Relaxed structures: CuS2

Films of CuS2 with (001) faces were cut to different thicknesses. Each has the bulk's composition, and bare surfaces. The in-plane lattice was held at the bulk's, and all atoms relaxed.

CuS2 (Pa-3), relaxed in LDA (GPAW):
{"group": "Pa-3", "cell": {"a": 5.657}, "sites": [["Cu", "4a", 0, 0, 0], ["S", "8c", 0.1035, 0.6035, 0.8965]]}

The (001) surface of CuS2 (Pa-3), 5.7 Å film, relaxed in LDA (GPAW):
12
Lattice="5.6571 0 0 0 5.6571 0 0 0 17.0328" pbc="T T F"
S 5.001 2.172 6.496
S 3.484 5.001 6.496
Cu 5.549 0.033 7.284
Cu 2.936 2.862 7.284
S 2.211 0.623 7.48
S 0.617 3.451 7.48
S 5.04 0.623 9.552
S 3.446 3.451 9.552
Cu 2.721 0.033 9.749
Cu 0.108 2.862 9.749
S 2.173 2.172 10.537
S 0.656 5.001 10.537

The (001) surface of CuS2 (Pa-3), 8.6 Å film, relaxed in LDA (GPAW):
18
Lattice="5.6571 0 0 0 5.6571 0 0 0 19.8969" pbc="T T F"
S 5.027 2.146 6.503
S 3.459 4.975 6.503
Cu 2.922 2.825 7.257
Cu 5.563 5.654 7.257
S 2.237 0.552 7.576
S 0.591 3.38 7.576
S 5.036 0.615 9.427
S 3.45 3.443 9.427
Cu 2.829 0 9.948
Cu 0 2.829 9.948
S 2.207 2.214 10.47
S 0.621 5.042 10.47
S 5.066 2.277 12.321
S 3.42 5.105 12.321
Cu 0.094 0.004 12.64
Cu 2.735 2.832 12.64
S 2.198 0.682 13.394
S 0.63 3.511 13.394

The (001) surface of CuS2 (Pa-3), 11.5 Å film, relaxed in LDA (GPAW):
24
Lattice="5.6571 0 0 0 5.6571 0 0 0 22.761" pbc="T T F"
S 5.017 2.134 6.543
S 3.468 4.962 6.543
Cu 2.907 2.806 7.285
Cu 5.578 5.635 7.285
S 2.232 0.547 7.597
S 0.597 3.375 7.597
S 5.055 0.652 9.433
S 3.431 3.48 9.433
Cu 2.806 0.054 9.944
Cu 0.023 2.882 9.944
S 2.241 2.293 10.571
S 0.588 5.122 10.571
S 5.069 2.293 12.19
S 3.416 5.122 12.19
Cu 5.634 0.054 12.818
Cu 2.851 2.882 12.818
S 2.226 0.652 13.328
S 0.602 3.48 13.328
S 5.06 0.547 15.164
S 3.425 3.375 15.164
Cu 0.079 2.806 15.476
Cu 2.75 5.635 15.476
S 2.189 2.134 16.218
S 0.64 4.962 16.218
